Relaxed structures: CaY2In9

In CaY2In9, one In atom in 18 (site 1 of 4) was replaced by Mg, Ag or Sn. All runs used one cell of 24 atoms, in which the atoms and the lattice relaxed.

CaY2In9 (P4/mmm), relaxed in r2SCAN:
{"group": "P4/mmm", "cell": {"a": 4.637, "c": 13.866}, "sites": [["Ca", "1a", 0, 0, 0], ["In", "1c", 0.5, 0.5, 0], ["In", "2e", 0, 0.5, 0.5], ["In", "2h", 0.5, 0.5, 0.334], ["In", "4i", 0, 0.5, 0.1679], ["Y", "2g", 0, 0, 0.336]]}

CaY2In9 (P4/mmm), relaxed in PBEsol:
{"group": "P4/mmm", "cell": {"a": 4.585, "c": 13.725}, "sites": [["Ca", "1a", 0, 0, 0], ["In", "1c", 0.5, 0.5, 0], ["In", "2e", 0, 0.5, 0.5], ["In", "2h", 0.5, 0.5, 0.3341], ["In", "4i", 0, 0.5, 0.1681], ["Y", "2g", 0, 0, 0.336]]}

CaY2In9 (P4/mmm), relaxed in r2SCAN+SOC:
{"group": "P4/mmm", "cell": {"a": 4.634, "c": 13.862}, "sites": [["Ca", "1a", 0, 0, 0], ["In", "1c", 0.5, 0.5, 0], ["In", "2e", 0, 0.5, 0.5], ["In", "2h", 0.5, 0.5, 0.334], ["In", "4i", 0, 0.5, 0.168], ["Y", "2g", 0, 0, 0.336]]}

CaY2In9 (P4/mmm), relaxed in HSE06:
{"group": "P4/mmm", "cell": {"a": 4.645, "c": 13.902}, "sites": [["Ca", "1a", 0, 0, 0], ["In", "1c", 0.5, 0.5, 0], ["In", "2e", 0, 0.5, 0.5], ["In", "2h", 0.5, 0.5, 0.3343], ["In", "4i", 0, 0.5, 0.1688], ["Y", "2g", 0, 0, 0.3366]]}

CaY2In9 (P4/mmm), relaxed in HISS:
{"group": "P4/mmm", "cell": {"a": 4.631, "c": 13.855}, "sites": [["Ca", "1a", 0, 0, 0], ["In", "1c", 0.5, 0.5, 0], ["In", "2e", 0, 0.5, 0.5], ["In", "2h", 0.5, 0.5, 0.3343], ["In", "4i", 0, 0.5, 0.1686], ["Y", "2g", 0, 0, 0.3364]]}

Mg substituting for In (site 1 of 4) in CaY2In9 (P4/mmm), 1 in 18, relaxed in r2SCAN:
{"group": "I4/mmm", "cell": {"a": 6.552, "c": 27.628}, "sites": [["Ca", "4c", 0, 0.5, 0], ["In", "2b", 0, 0, 0.5], ["In", "4e", 0, 0, 0.1671], ["In", "4e", 0, 0, 0.3349], ["In", "8f", 0.25, 0.25, 0.25], ["In", "16m", 0.2462, 0.2462, 0.083], ["Mg", "2a", 0, 0, 0], ["Y", "8g", 0, 0.5, 0.1678]]}

Mg substituting for In (site 1 of 4) in CaY2In9 (P4/mmm), 1 in 18, relaxed in PBEsol:
{"group": "I4/mmm", "cell": {"a": 6.483, "c": 27.337}, "sites": [["Ca", "4c", 0, 0.5, 0], ["In", "2b", 0, 0, 0.5], ["In", "4e", 0, 0, 0.1671], ["In", "4e", 0, 0, 0.3346], ["In", "8f", 0.25, 0.25, 0.25], ["In", "16m", 0.2469, 0.2469, 0.0832], ["Mg", "2a", 0, 0, 0], ["Y", "8g", 0, 0.5, 0.1679]]}

Mg substituting for In (site 1 of 4) in CaY2In9 (P4/mmm), 1 in 18, relaxed in r2SCAN+SOC:
{"group": "I4/mmm", "cell": {"a": 6.549, "c": 27.622}, "sites": [["Ca", "4c", 0, 0.5, 0], ["In", "2b", 0, 0, 0.5], ["In", "4e", 0, 0, 0.1671], ["In", "4e", 0, 0, 0.3349], ["In", "8f", 0.25, 0.25, 0.25], ["In", "16m", 0.2462, 0.2462, 0.083], ["Mg", "2a", 0, 0, 0], ["Y", "8g", 0, 0.5, 0.1679]]}

Mg substituting for In (site 1 of 4) in CaY2In9 (P4/mmm), 1 in 18, relaxed in HSE06:
{"group": "I4/mmm", "cell": {"a": 6.565, "c": 27.687}, "sites": [["Ca", "4c", 0, 0.5, 0], ["In", "2b", 0, 0, 0.5], ["In", "4e", 0, 0, 0.1673], ["In", "4e", 0, 0, 0.3346], ["In", "8f", 0.25, 0.25, 0.25], ["In", "16m", 0.2464, 0.2464, 0.0835], ["Mg", "2a", 0, 0, 0], ["Y", "8g", 0, 0.5, 0.1681]]}

Mg substituting for In (site 1 of 4) in CaY2In9 (P4/mmm), 1 in 18, relaxed in HISS:
{"group": "I4/mmm", "cell": {"a": 6.545, "c": 27.618}, "sites": [["Ca", "4c", 0, 0.5, 0], ["In", "2b", 0, 0, 0.5], ["In", "4e", 0, 0, 0.1673], ["In", "4e", 0, 0, 0.3347], ["In", "8f", 0.25, 0.25, 0.25], ["In", "16m", 0.2464, 0.2464, 0.0836], ["Mg", "2a", 0, 0, 0], ["Y", "8g", 0, 0.5, 0.1681]]}

Ag substituting for In (site 1 of 4) in CaY2In9 (P4/mmm), 1 in 18, relaxed in r2SCAN:
{"group": "I4/mmm", "cell": {"a": 6.533, "c": 27.556}, "sites": [["Ag", "2a", 0, 0, 0], ["Ca", "4c", 0, 0.5, 0], ["In", "2b", 0, 0, 0.5], ["In", "4e", 0, 0, 0.1678], ["In", "4e", 0, 0, 0.3354], ["In", "8f", 0.25, 0.25, 0.25], ["In", "16m", 0.2435, 0.2435, 0.0824], ["Y", "8g", 0, 0.5, 0.1674]]}

Ag substituting for In (site 1 of 4) in CaY2In9 (P4/mmm), 1 in 18, relaxed in PBEsol:
{"group": "I4/mmm", "cell": {"a": 6.463, "c": 27.235}, "sites": [["Ag", "2a", 0, 0, 0], ["Ca", "4c", 0, 0.5, 0], ["In", "2b", 0, 0, 0.5], ["In", "4e", 0, 0, 0.1677], ["In", "4e", 0, 0, 0.3352], ["In", "8f", 0.25, 0.25, 0.25], ["In", "16m", 0.2436, 0.2436, 0.0822], ["Y", "8g", 0, 0.5, 0.1672]]}

Ag substituting for In (site 1 of 4) in CaY2In9 (P4/mmm), 1 in 18, relaxed in r2SCAN+SOC:
{"group": "I4/mmm", "cell": {"a": 6.529, "c": 27.551}, "sites": [["Ag", "2a", 0, 0, 0], ["Ca", "4c", 0, 0.5, 0], ["In", "2b", 0, 0, 0.5], ["In", "4e", 0, 0, 0.1678], ["In", "4e", 0, 0, 0.3354], ["In", "8f", 0.25, 0.25, 0.25], ["In", "16m", 0.2435, 0.2435, 0.0824], ["Y", "8g", 0, 0.5, 0.1674]]}

Ag substituting for In (site 1 of 4) in CaY2In9 (P4/mmm), 1 in 18, relaxed in HSE06:
{"group": "I4/mmm", "cell": {"a": 6.548, "c": 27.629}, "sites": [["Ag", "2a", 0, 0, 0], ["Ca", "4c", 0, 0.5, 0], ["In", "2b", 0, 0, 0.5], ["In", "4e", 0, 0, 0.1679], ["In", "4e", 0, 0, 0.3352], ["In", "8f", 0.25, 0.25, 0.25], ["In", "16m", 0.2439, 0.2439, 0.0829], ["Y", "8g", 0, 0.5, 0.1677]]}

Ag substituting for In (site 1 of 4) in CaY2In9 (P4/mmm), 1 in 18, relaxed in HISS:
{"group": "I4/mmm", "cell": {"a": 6.528, "c": 27.552}, "sites": [["Ag", "2a", 0, 0, 0], ["Ca", "4c", 0, 0.5, 0], ["In", "2b", 0, 0, 0.5], ["In", "4e", 0, 0, 0.168], ["In", "4e", 0, 0, 0.3353], ["In", "8f", 0.25, 0.25, 0.25], ["In", "16m", 0.2439, 0.2439, 0.083], ["Y", "8g", 0, 0.5, 0.1677]]}

Sn substituting for In (site 1 of 4) in CaY2In9 (P4/mmm), 1 in 18, relaxed in r2SCAN:
{"group": "I4/mmm", "cell": {"a": 6.555, "c": 27.829}, "sites": [["Ca", "4c", 0, 0.5, 0], ["In", "2b", 0, 0, 0.5], ["In", "4e", 0, 0, 0.167], ["In", "4e", 0, 0, 0.3324], ["In", "8f", 0.25, 0.25, 0.25], ["In", "16m", 0.249, 0.249, 0.4154], ["Sn", "2a", 0, 0, 0], ["Y", "8g", 0, 0.5, 0.1682]]}

Sn substituting for In (site 1 of 4) in CaY2In9 (P4/mmm), 1 in 18, relaxed in PBEsol:
{"group": "I4/mmm", "cell": {"a": 6.483, "c": 27.544}, "sites": [["Ca", "4c", 0, 0.5, 0], ["In", "2b", 0, 0, 0.5], ["In", "4e", 0, 0, 0.167], ["In", "4e", 0, 0, 0.3324], ["In", "8f", 0.25, 0.25, 0.25], ["In", "16m", 0.2491, 0.2491, 0.4154], ["Sn", "2a", 0, 0, 0], ["Y", "8g", 0, 0.5, 0.1682]]}

Sn substituting for In (site 1 of 4) in CaY2In9 (P4/mmm), 1 in 18, relaxed in r2SCAN+SOC:
{"group": "I4/mmm", "cell": {"a": 6.551, "c": 27.828}, "sites": [["Ca", "4c", 0, 0.5, 0], ["In", "2b", 0, 0, 0.5], ["In", "4e", 0, 0, 0.167], ["In", "4e", 0, 0, 0.3324], ["In", "8f", 0.25, 0.25, 0.25], ["In", "16m", 0.249, 0.249, 0.4154], ["Sn", "2a", 0, 0, 0], ["Y", "8g", 0, 0.5, 0.1682]]}

Sn substituting for In (site 1 of 4) in CaY2In9 (P4/mmm), 1 in 18, relaxed in HSE06:
{"group": "I4/mmm", "cell": {"a": 6.568, "c": 27.876}, "sites": [["Ca", "4c", 0, 0.5, 0], ["In", "2b", 0, 0, 0.5], ["In", "4e", 0, 0, 0.1672], ["In", "4e", 0, 0, 0.3323], ["In", "8f", 0.25, 0.25, 0.25], ["In", "16m", 0.2492, 0.2492, 0.4152], ["Sn", "2a", 0, 0, 0], ["Y", "8g", 0, 0.5, 0.1685]]}

Sn substituting for In (site 1 of 4) in CaY2In9 (P4/mmm), 1 in 18, relaxed in HISS:
{"group": "I4/mmm", "cell": {"a": 6.548, "c": 27.787}, "sites": [["Ca", "4c", 0, 0.5, 0], ["In", "2b", 0, 0, 0.5], ["In", "4e", 0, 0, 0.1671], ["In", "4e", 0, 0, 0.3324], ["In", "8f", 0.25, 0.25, 0.25], ["In", "16m", 0.249, 0.249, 0.4152], ["Sn", "2a", 0, 0, 0], ["Y", "8g", 0, 0.5, 0.1684]]}
